Relaxed structures: InSb

In InSb, every Sb atom was replaced by N, P or As. Each began in the structure of InSb, and the atoms and the lattice relaxed within its symmetry.

InP (P63mc), relaxed in LDA (SIESTA):
{"group": "P6_3mc", "cell": {"a": 4.132, "c": 6.792}, "sites": [["In", "2b", "1/3", "2/3", 0.0121], ["P", "2b", "1/3", "2/3", 0.6379]]}

InAs (P63mc), held on the lattice of InSb, relaxed in r2SCAN (VASP):
{"group": "P6_3mc", "cell": {"a": 4.623, "c": 7.61}, "sites": [["As", "2b", "1/3", "2/3", 0.6374], ["In", "2b", "1/3", "2/3", 0.0126]]}

InAs (P63mc), held on the lattice of InSb, relaxed in LDA (SIESTA):
{"group": "P6_3mc", "cell": {"a": 4.569, "c": 7.517}, "sites": [["As", "2b", "1/3", "2/3", 0.6375], ["In", "2b", "1/3", "2/3", 0.0125]]}
